Orthorhombic TaNb2W6Al3 from first principles

TaNb2W6Al3 was derived from TaW2Al (Fm-3m; itself made from TaRu2Al by substitution) by replacing 66.7% of the Ta by Nb in an ordered pattern.

We optimised the atoms and lattice with plane-wave PBEsol, keeping the symmetry. For comparison we relaxed it with the hybrid HSE06 and the machine-learned potential PET-OMAD-S.

Computing times, on virtual CPUs of a shared AMD EPYC server
Method | k-points | One run
PBEsol | 10×10×10 | 2.1 min on 1 CPU
r2SCAN | 10×10×10 | 1.7 min on 2 CPUs
HSE06 | 10×10×10 | 2 min on 16 CPUs
PET-OMAD-S | n/a | under 1 s on 1 CPU
PBEsol+DMFT (w2dynamics) | 8×8×8 | not given
One run is the wall time to compute the 12-atom cell from scratch, at fixed geometry with those k-points, plus any analysis of its bands, orbitals and charges, which differs between methods. DMFT's k-points and times are for primitive cells, which can have fewer atoms, and one run covers its bands and all the iterations of its loop.

A machine-learned potential finds that this structure, once disturbed, distorts and gains at least 45 meV per atom. HSE06 tends to make a metal's bands too wide and its moments too large, so a GGA is often nearer to measurement. The density of states is a broadened average over interpolated bands, and can be 20% or more from the value at the Fermi level itself. The k-mesh alone changes the proportions of a cell here by 1.1%, so axial ratios and single lattice constants are uncertain by about that much.

data_TaNb2W6Al3
_symmetry_space_group_name_H-M 'Immm'
_symmetry_Int_Tables_number 71
_cell_length_a 4.479
_cell_length_b 6.307
_cell_length_c 13.425
_cell_angle_alpha 90
_cell_angle_beta 90
_cell_angle_gamma 90
loop_
_atom_site_label
_atom_site_fract_x
_atom_site_fract_y
_atom_site_fract_z
Al1 0.5 0 0
Al2 0 0.5 0.1656
Nb1 0 0 0.167
Ta1 0 0 0.5
W1 0 0.251 0.3328
W2 0 0.2471 0

Property | Method and value
Formation energy (eV/atom) | PBEsol gives 0.141, HSE06 gives 0.158, PET-OMAD-S gives 0.145
Volume per atom (Å³) | PBEsol gives 15.80, HSE06 gives 16.18, PET-OMAD-S gives 15.91
Bulk modulus (GPa) | PBEsol gives 227
Density of states within 0.4 eV of E_F (states/eV per atom) | PBEsol gives 0.89, HSE06 gives 0.53

It has no band gap in PBEsol, and the states at the Fermi level are mainly W d. It has none in HSE06 either. Dynamical mean-field theory (PBEsol+DMFT in w2dynamics; U = 3 eV and J = 0.48 eV on Nb d) describes the paramagnet at 600 K. Such results depend on U and J. The paramagnet is a Fermi liquid. It has a mass enhancement of 1.0 and no large unscreened d moment.

At 0 K, r2SCAN in a DFT program finds no imaginary vibration at the zone centre, though PET-OMAD-S finds a vibration that is very soft or unstable. In PBEsol it is unstable against its elements.